Relaxed structures: InGaN2

One point defect at a time was put into InGaN2: N vacancy (next to 1 Ga and 3 In); N vacancy (next to 3 Ga and 1 In); Ga interstitial. The perfect cell has 36 atoms. Its lattice was held, and the atoms relaxed.

A neutral Ga interstitial in InGaN2 (P3m1), 36-atom cell, relaxed in PBEsol (Quantum ESPRESSO):
{"group": "R3m", "cell": {"a": 10.067, "c": 16.508}, "sites": [["Ga", "3a", 0, 0, 0.9771], ["Ga", "9b", 0.0907, 0.5454, 0.7302], ["Ga", "9b", 0.1102, 0.2205, 0.3882], ["Ga", "9b", 0.111, 0.5555, 0.3862], ["In", "9b", 0.219, 0.1095, 0.5584], ["In", "9b", 0.2208, 0.4417, 0.5444], ["In", "9b", 0.2218, 0.4436, 0.8892], ["N", "9b", 0.1036, 0.5518, 0.5005], ["N", "9b", 0.108, 0.554, 0.8436], ["N", "9b", 0.1086, 0.2173, 0.5043], ["N", "9b", 0.2178, 0.1089, 0.3534], ["N", "9b", 0.2206, 0.1103, 0.0226], ["N", "9b", 0.2217, 0.4434, 0.3549]]}
